Crystal record: Hf2Nb2Ge3 (R-3m)

Hf2Nb2Ge3 was modelled from Ti2Nb2C3 (R-3m; itself made from Nb4C3 by substitution) by replacing C by Ge, then replacing Ti by Hf.

r2SCAN: meta-GGA DFT (VASP), gave the structure
PBEsol: plane-wave DFT (VASP), relaxed for itself
MACE-MPA-0: machine-learned potential, relaxed for itself

Computing times, on virtual CPUs of a shared Intel Xeon server
Method | k-points | One run
r2SCAN (VASP) | 11×11×11 | not given
PBEsol (VASP) | 11×11×11 | not given
rMS-RPBEl (VASP) | 11×11×11 | not given
MACE-MPA-0 | n/a | under 1 s on 1 CPU
PBEsol+DMFT (w2dynamics) | 10×10×10 | 14 min on 8 CPUs
One run is the wall time to compute the 7-atom cell from scratch, at fixed geometry with those k-points, plus any analysis of its bands, orbitals and charges, which differs between methods. DMFT's k-points and times are for primitive cells, which can have fewer atoms, and one run covers its bands and all the iterations of its loop.

The density of states is a broadened average over interpolated bands, and can be 20% or more from the value at the Fermi level itself.

Trigonal, R-3m (No. 166, hexagonal axes), with a = 4.008 Å, c = 29.423 Å
Ge 6c (0, 0, 0.2336), 3a (0, 0, 0)
Hf 6c (0, 0, 0.3810)
Nb 6c (0, 0, 0.1379)

At 0 K, MACE-MPA-0 finds no imaginary vibration in a supercell of 28 atoms.

Method | Formation energy (eV/atom) | Volume per atom (Å³) | Bulk modulus (GPa) | Density of states at E_F (states/eV per atom)
r2SCAN | −0.388 | 19.49 | n/a | 0.33
PBEsol | −0.348 | 19.02 | n/a | 0.37
MACE-MPA-0 | −0.309 | 19.47 | 115 | n/a

It has no band gap in r2SCAN, and the states at the Fermi level are mainly Nb d and Hf d. Dynamical mean-field theory (PBEsol+DMFT in w2dynamics; U = 3 eV and J = 0.48 eV on Nb d) describes the paramagnet at 600 K. Such results depend on U and J. The paramagnet is a Fermi liquid. It has a mass enhancement of 1.1 and no large unscreened d moment.